Relaxed structures: CdZnGeO4

The amount of N in CdZnGeO4 was varied, by putting it in place of one O atom (site 4 of 8) in cells of 42, 28 and 14 atoms. In each cell the atoms and the lattice relaxed.

CdZnGeO4 (Cm), relaxed in HSE06:
{"group": "Cm", "cell": {"a": 17.051, "b": 3.216, "c": 6.062, "beta": 98.08}, "sites": [["Cd", "2a", 0.0099, 0, 0.01], ["Cd", "2a", 0.1796, 0.5, 0.8898], ["Ge", "2a", 0.0008, 0.5, 0.5066], ["Ge", "2a", 0.1768, 0, 0.3929], ["O", "2a", 0.0482, 0.5, 0.7917], ["O", "2a", 0.0708, 0, 0.4359], ["O", "2a", 0.1539, 0, 0.105], ["O", "2a", 0.1908, 0.5, 0.5338], ["O", "2a", 0.2895, 0, 0.4045], ["O", "2a", 0.3128, 0.5, 0.9277], ["O", "2a", 0.44, 0.5, 0.57], ["O", "2a", 0.4572, 0, 0.2104], ["Zn", "2a", 0.3284, 0.5, 0.6007], ["Zn", "2a", 0.3413, 0, 0.1208]]}

CdZnGeO4 (Cm), relaxed in PBEsol0:
{"group": "Cm", "cell": {"a": 16.886, "b": 3.177, "c": 6.018, "beta": 98.17}, "sites": [["Cd", "2a", 0.0097, 0, 0.0092], ["Cd", "2a", 0.1798, 0.5, 0.8906], ["Ge", "2a", 0.0009, 0.5, 0.5063], ["Ge", "2a", 0.1769, 0, 0.3933], ["O", "2a", 0.0486, 0.5, 0.7921], ["O", "2a", 0.0706, 0, 0.4364], ["O", "2a", 0.1531, 0, 0.1051], ["O", "2a", 0.1913, 0.5, 0.5359], ["O", "2a", 0.2898, 0, 0.403], ["O", "2a", 0.3128, 0.5, 0.9269], ["O", "2a", 0.4398, 0.5, 0.5699], ["O", "2a", 0.457, 0, 0.2092], ["Zn", "2a", 0.3284, 0.5, 0.6013], ["Zn", "2a", 0.3414, 0, 0.1208]]}

N substituting for O (site 4 of 8) in CdZnGeO4 (Cm), 4.17% N, spin-polarized, relaxed in r2SCAN:
42
Lattice="0.7476 3.2051 -6.0451 -8.5074 -1.6024 0.1862 -0.7476 6.4093 6.0445" pbc="T T T"
Ge -5.07 1.602 -3.567
N -3.137 1.601 -3.559
O -3.106 4.791 -3.523
O -6.887 1.609 -3.202
Ge -8.124 0.008 -2.803
Ge -8.129 3.204 -2.798
O -4.895 3.223 -2.691
O -0.718 3.207 -2.573
O -0.702 6.404 -2.594
Zn -2.627 3.169 -2.305
Zn -2.613 6.412 -2.349
O -7.527 0.006 -1.1
O -7.531 3.212 -1.089
O -7.517 6.397 -1.109
Cd -5.37 3.207 -0.552
Cd -5.362 -0.028 -0.534
Cd -5.357 6.435 -0.537
O -3.106 -0.005 -0.369
O -3.121 3.207 -0.355
O -3.109 6.412 -0.384
Cd -8.348 1.599 0.242
Cd -8.35 4.813 0.241
Cd -8.409 8.008 0.181
O -5.96 1.598 0.764
Zn -2.791 1.599 0.805
O -5.966 4.814 0.767
Zn -2.793 4.818 0.796
O -6.105 8.009 0.752
Zn -2.806 8.004 0.817
O -0.887 1.595 1.283
O -0.892 4.809 1.278
O -0.879 8.017 1.28
Ge -5.774 1.608 2.492
Ge -5.78 4.805 2.494
O -3.855 4.828 2.519
O -7.623 1.61 2.779
O -7.627 4.795 2.789
Ge -8.855 3.192 3.231
O -5.624 3.206 3.353
O -5.651 6.393 3.36
O -1.453 6.412 3.475
Zn -3.367 6.442 3.729

N substituting for O (site 4 of 8) in CdZnGeO4 (Cm), 4.17% N, spin-polarized, relaxed in PBEsol:
42
Lattice="0.7429 3.217 -6.0272 -8.497 -1.6084 0.1803 -0.743 6.4343 6.0273" pbc="T T T"
Ge -5.043 1.606 -3.557
N -3.119 1.605 -3.528
O -3.096 4.818 -3.526
O -6.874 1.612 -3.19
Ge -8.105 0.009 -2.8
Ge -8.113 3.223 -2.796
O -4.889 3.243 -2.675
O -0.706 6.43 -2.577
O -0.714 3.223 -2.543
Zn -2.631 3.165 -2.332
Zn -2.616 6.438 -2.347
O -7.515 0.003 -1.083
O -7.517 3.228 -1.075
O -7.506 6.421 -1.094
Cd -5.348 -0.032 -0.522
Cd -5.355 3.222 -0.545
Cd -5.346 6.46 -0.528
O -3.103 -0.01 -0.372
O -3.116 3.221 -0.367
O -3.11 6.442 -0.383
Cd -8.344 1.607 0.229
Cd -8.343 4.834 0.237
Cd -8.399 8.036 0.178
O -5.967 1.606 0.739
O -5.974 4.833 0.746
O -6.102 8.037 0.739
Zn -2.788 1.607 0.78
Zn -2.794 4.835 0.775
Zn -2.822 8.037 0.823
O -0.885 1.599 1.265
O -0.895 4.828 1.259
O -0.885 8.049 1.268
Ge -5.761 1.617 2.475
Ge -5.768 4.82 2.481
O -3.842 4.838 2.501
O -7.619 1.615 2.764
O -7.624 4.815 2.777
Ge -8.848 3.202 3.22
O -5.616 3.217 3.351
O -5.638 6.408 3.365
O -1.451 6.433 3.487
Zn -3.372 6.483 3.694

N substituting for O (site 4 of 8) in CdZnGeO4 (Cm), 4.17% N, spin-polarized, relaxed in r2SCAN+rVV10:
42
Lattice="0.7516 3.189 -6.037 -8.4829 -1.5949 0.1944 -0.7509 6.3762 6.0362" pbc="T T T"
Ge -5.052 1.593 -3.556
N -3.122 1.591 -3.557
O -3.092 4.766 -3.52
O -6.866 1.6 -3.188
Ge -8.091 0.007 -2.794
Ge -8.099 3.186 -2.788
O -4.876 3.205 -2.675
O -0.715 3.191 -2.567
O -0.698 6.372 -2.591
Zn -2.617 3.152 -2.299
Zn -2.603 6.38 -2.341
O -7.497 0.005 -1.091
O -7.502 3.195 -1.08
O -7.486 6.363 -1.101
Cd -5.341 -0.031 -0.522
Cd -5.349 3.191 -0.542
Cd -5.336 6.403 -0.527
O -3.091 -0.005 -0.368
O -3.108 3.19 -0.354
O -3.094 6.38 -0.385
Cd -8.329 1.59 0.245
Cd -8.332 4.788 0.241
Cd -8.395 7.966 0.178
O -5.952 1.589 0.77
Zn -2.784 1.591 0.809
O -5.959 4.79 0.773
Zn -2.785 4.794 0.799
O -6.1 7.966 0.76
Zn -2.797 7.963 0.819
O -0.886 1.586 1.28
O -0.89 4.785 1.275
O -0.878 7.975 1.277
Ge -5.761 1.599 2.495
Ge -5.767 4.781 2.497
O -3.845 4.804 2.513
O -7.605 1.6 2.784
O -7.609 4.772 2.794
Ge -8.831 3.175 3.234
O -5.609 3.19 3.361
O -5.636 6.362 3.37
O -1.452 6.377 3.472
Zn -3.36 6.41 3.727

N substituting for O (site 4 of 8) in CdZnGeO4 (Cm), 4.17% N, spin-polarized, relaxed in HSE06:
42
Lattice="0.7364 3.2132 -6.0357 -8.5269 -1.6049 0.1685 -0.7384 6.4266 6.0356" pbc="T T T"
Ge -5.106 1.609 -3.579
N -3.175 1.606 -3.571
O -3.132 4.8 -3.503
O -6.915 1.62 -3.221
Ge 0.363 1.616 -2.985
Ge -8.159 3.213 -2.812
O -4.923 3.228 -2.708
O -0.725 3.214 -2.589
O -0.702 6.418 -2.603
Zn -2.634 3.193 -2.279
Zn -2.621 6.428 -2.349
O -7.559 0.012 -1.12
O -7.564 3.219 -1.105
O -7.551 6.414 -1.124
Cd -5.39 -0.02 -0.557
Cd -5.397 3.215 -0.567
Cd -5.382 6.45 -0.552
O -3.137 0.001 -0.367
O -3.135 6.424 -0.386
O -3.149 3.214 -0.343
Cd -8.346 1.605 0.241
Cd -8.347 4.825 0.235
Cd -8.403 8.034 0.175
O -6.104 8.035 0.729
O -5.95 1.603 0.752
Zn -2.794 1.602 0.808
O -5.952 4.827 0.753
Zn -2.796 4.833 0.796
Zn -2.797 8.025 0.793
O -0.877 1.6 1.279
O -0.882 4.821 1.277
O -0.865 8.037 1.274
Ge -5.784 1.611 2.481
Ge -5.791 4.818 2.481
O -3.87 4.845 2.531
O -7.631 1.616 2.757
O -7.635 4.8 2.764
Ge -8.863 3.204 3.206
O -5.642 3.214 3.328
O -5.674 6.417 3.326
O -1.442 6.435 3.453
Zn -3.358 6.445 3.737

N substituting for O (site 4 of 8) in CdZnGeO4 (Cm), 4.17% N, spin-polarized, relaxed in PBEsol0:
42
Lattice="0.7356 3.1752 -5.9932 -8.4452 -1.5882 0.175 -0.7346 6.3487 5.9924" pbc="T T T"
Ge -5.048 1.588 -3.544
N -3.13 1.584 -3.547
O -3.093 4.742 -3.484
O -6.85 1.594 -3.189
Ge -8.071 0.006 -2.793
Ge -8.078 3.167 -2.786
O -4.867 3.185 -2.673
O -0.718 3.175 -2.569
O -0.696 6.343 -2.584
Zn -2.607 3.153 -2.264
Zn -2.595 6.352 -2.329
O -7.478 0.009 -1.101
O -7.482 3.177 -1.09
O -7.464 6.334 -1.109
Cd -5.339 3.176 -0.555
Cd -5.332 -0.027 -0.541
Cd -5.323 6.373 -0.54
O -3.102 -0.001 -0.366
O -3.1 6.347 -0.387
O -3.116 3.176 -0.343
Cd -8.263 1.583 0.248
Cd -8.268 4.765 0.236
Cd -8.331 7.933 0.172
O -6.057 7.934 0.733
O -5.903 1.581 0.752
Zn -2.768 1.582 0.802
O -5.91 4.768 0.753
Zn -2.766 4.774 0.791
Zn -2.767 7.927 0.79
O -0.873 1.58 1.266
O -0.875 4.764 1.262
O -0.86 7.939 1.259
Ge -5.729 1.591 2.469
Ge -5.734 4.762 2.469
O -3.828 4.787 2.503
O -7.563 1.594 2.745
O -7.567 4.752 2.755
Ge -8.784 3.162 3.191
O -5.587 3.177 3.32
O -5.612 6.341 3.322
O -1.432 6.351 3.432
Zn -3.329 6.371 3.711

N substituting for O (site 4 of 8) in CdZnGeO4 (Cm), 6.25% N, spin-polarized, relaxed in r2SCAN:
28
Lattice="-0.0021 6.41 0.0001 0.7484 -3.2054 -6.0522 -8.5024 -1.5997 0.1865" pbc="T T T"
Cd -7.58 -1.603 -5.801
O -5.194 -1.604 -5.284
O -5.347 1.605 -5.302
Zn -2.048 -1.598 -5.244
Zn -2.052 1.602 -5.23
O -0.143 -1.605 -4.769
O -0.124 1.603 -4.776
Ge -5.021 -1.604 -3.553
Ge -5.057 1.603 -3.576
N -3.128 1.598 -3.564
O -3.094 -1.596 -3.514
O -6.874 -1.617 -3.267
O -6.878 1.616 -3.217
Ge -8.123 0.015 -2.81
Ge -8.104 3.205 -2.815
O -4.899 -0.014 -2.694
O -4.876 3.218 -2.688
O -0.702 0.008 -2.579
O -0.716 3.199 -2.594
Zn -2.615 0.034 -2.316
Zn -2.621 3.176 -2.31
O -7.518 0.01 -1.107
O -7.53 3.2 -1.102
Cd -5.357 -0.022 -0.541
Cd -5.368 3.229 -0.541
O -3.102 0 -0.369
O -3.114 3.209 -0.366
Cd -8.405 4.813 0.185

N substituting for O (site 4 of 8) in CdZnGeO4 (Cm), 6.25% N, spin-polarized, relaxed in PBEsol:
28
Lattice="-0.0017 6.4384 0.0002 0.7427 -3.2196 -6.0301 -8.491 -1.6074 0.1795" pbc="T T T"
Cd -7.587 -1.608 -5.795
Cd -7.65 1.611 -5.847
O -5.21 -1.609 -5.289
Zn -2.052 -1.606 -5.251
O -5.346 1.611 -5.297
Zn -2.074 1.609 -5.208
O -0.148 -1.613 -4.765
O -0.138 1.612 -4.769
Ge -5.013 -1.609 -3.551
Ge -5.032 1.611 -3.564
O -3.086 -1.606 -3.52
N -3.11 1.608 -3.531
O -6.876 -1.614 -3.263
O -6.866 1.615 -3.208
Ge -8.101 0.01 -2.807
Ge -8.098 3.217 -2.808
O -4.889 -0.022 -2.671
O -4.88 3.242 -2.67
O -0.712 3.216 -2.559
O -0.706 0.002 -2.547
Zn -2.625 0.048 -2.336
Zn -2.627 3.174 -2.334
O -7.508 0.007 -1.089
O -7.512 3.217 -1.089
Cd -5.343 -0.024 -0.53
Cd -5.348 3.245 -0.531
O -3.098 -0.006 -0.374
O -3.106 3.227 -0.373

N substituting for O (site 4 of 8) in CdZnGeO4 (Cm), 6.25% N, spin-polarized, relaxed in r2SCAN+rVV10:
28
Lattice="-0.003 6.3795 0.0004 0.7533 -3.1905 -6.0439 -8.4794 -1.5908 0.1952" pbc="T T T"
Cd -7.558 -1.596 -5.79
O -5.182 -1.596 -5.269
O -5.339 1.598 -5.286
Zn -2.038 -1.589 -5.231
Zn -2.04 1.594 -5.22
O -0.138 -1.597 -4.764
O -0.119 1.594 -4.771
Ge -5.041 1.595 -3.564
N -3.114 1.592 -3.561
Ge -5.006 -1.596 -3.541
O -3.081 -1.588 -3.509
O -6.853 -1.607 -3.252
O -6.858 1.606 -3.204
Ge -8.094 0.016 -2.8
Ge -8.079 3.19 -2.803
O -4.879 -0.013 -2.676
O -4.859 3.202 -2.671
O -0.7 0.009 -2.573
O -0.712 3.184 -2.589
Zn -2.608 0.037 -2.309
Zn -2.611 3.16 -2.303
O -7.49 0.01 -1.098
O -7.503 3.186 -1.093
Cd -5.336 -0.023 -0.529
Cd -5.35 3.216 -0.531
O -3.087 0.001 -0.367
O -3.102 3.194 -0.365
Cd -8.396 4.791 0.182

N substituting for O (site 4 of 8) in CdZnGeO4 (Cm), 6.25% N, spin-polarized, relaxed in PBEsol0:
28
Lattice="-0.0017 6.3454 0.0002 0.7368 -3.173 -6.0021 -8.4411 -1.5841 0.1765" pbc="T T T"
Cd -7.501 -1.589 -5.742
O -5.316 1.589 -5.268
O -5.144 -1.588 -5.244
Zn -2.036 -1.58 -5.193
Zn -2.025 1.587 -5.203
O -0.139 -1.588 -4.737
O -0.116 1.586 -4.745
Ge -5.039 1.587 -3.553
N -3.122 1.581 -3.553
Ge -4.987 -1.587 -3.523
O -3.08 -1.578 -3.471
O -6.824 -1.598 -3.251
O -6.841 1.595 -3.202
Ge -8.065 0.012 -2.801
Ge -8.058 3.162 -2.801
O -4.87 -0.008 -2.674
O -4.849 3.179 -2.673
O -0.693 0.005 -2.571
O -0.715 3.169 -2.594
Zn -2.59 0.027 -2.28
Zn -2.599 3.157 -2.271
O -7.47 0.013 -1.108
O -7.48 3.162 -1.103
Cd -5.325 -0.022 -0.543
Cd -5.339 3.197 -0.546
O -3.095 0.006 -0.362
O -3.112 3.173 -0.36
Cd -8.335 4.765 0.17

N substituting for O (site 4 of 8) in CdZnGeO4 (Cm), 12.5% N, spin-polarized, relaxed in r2SCAN:
14
Lattice="0 3.2176 0 -0.7473 0 6.0684 8.4776 -1.6088 -0.1896" pbc="T T T"
Cd 0.128 0 0.017
O 2.441 0 0.56
Zn 5.679 0 0.652
O 7.616 0 1.088
Ge 2.715 0 2.292
N 4.638 0 2.339
O 0.883 0 2.642
Ge -0.348 1.609 3.047
O 2.863 1.609 3.178
O 7.023 1.609 3.277
Zn 5.124 1.609 3.593
O 0.219 1.609 4.759
Cd 2.384 1.609 5.338
O 4.642 1.609 5.524

N substituting for O (site 4 of 8) in CdZnGeO4 (Cm), 12.5% N, spin-polarized, relaxed in PBEsol (doubtful):
14
Lattice="0 3.1491 0 -0.7222 0 6.0351 8.6305 -1.5746 -0.1346" pbc="T T T"
Cd 0.152 0 0.038
O 2.481 0 0.583
Zn 5.778 0 0.663
O 7.718 0 1.114
Ge 2.785 0 2.317
N 4.733 0 2.346
O 0.871 0 2.579
Ge -0.316 1.575 3.044
O 2.811 1.575 3.234
O 7.208 1.575 3.371
Zn 5.263 1.575 3.509
O 0.301 1.575 4.777
Cd 2.526 1.575 5.372
O 4.776 1.575 5.473

N substituting for O (site 4 of 8) in CdZnGeO4 (Cm), 12.5% N, spin-polarized, relaxed in r2SCAN+rVV10:
14
Lattice="0 3.2001 0 -0.7522 0 6.0601 8.4517 -1.6 -0.1994" pbc="T T T"
Cd 0.118 0 0.007
O 2.421 0 0.559
Zn 5.662 0 0.644
O 7.591 0 1.074
Ge 2.703 0 2.288
N 4.624 0 2.324
O 0.875 0 2.64
Ge -0.347 1.6 3.041
O 2.854 1.6 3.182
O 6.997 1.6 3.264
Zn 5.103 1.6 3.579
O 0.219 1.6 4.752
Cd 2.374 1.6 5.334
O 4.627 1.6 5.506

N substituting for O (site 4 of 8) in CdZnGeO4 (Cm), 12.5% N, spin-polarized, relaxed in HSE06:
14
Lattice="0 3.2255 0 -0.7378 0 6.0718 8.4986 -1.6127 -0.1738" pbc="T T T"
Cd 0.161 0 0.034
O 2.466 0 0.56
Zn 5.71 0 0.665
O 7.655 0 1.1
Ge 2.713 0 2.297
N 4.634 0 2.349
O 0.894 0 2.644
Ge -0.355 1.613 3.048
O 2.881 1.613 3.169
O 7.047 1.613 3.259
Zn 5.158 1.613 3.653
O 0.211 1.613 4.757
Cd 2.383 1.613 5.333
O 4.639 1.613 5.555

N substituting for O (site 4 of 8) in CdZnGeO4 (Cm), 12.5% N, spin-polarized, relaxed in PBEsol0:
14
Lattice="0 3.1868 0 -0.7358 0 6.026 8.4138 -1.5934 -0.18" pbc="T T T"
Cd 0.152 0 0.027
O 2.431 0 0.556
Zn 5.654 0 0.651
O 7.575 0 1.078
Ge 2.686 0 2.28
N 4.595 0 2.324
O 0.877 0 2.627
Ge -0.353 1.593 3.023
O 2.856 1.593 3.157
O 6.97 1.593 3.231
Zn 5.099 1.593 3.612
O 0.213 1.593 4.724
Cd 2.357 1.593 5.296
O 4.589 1.593 5.504
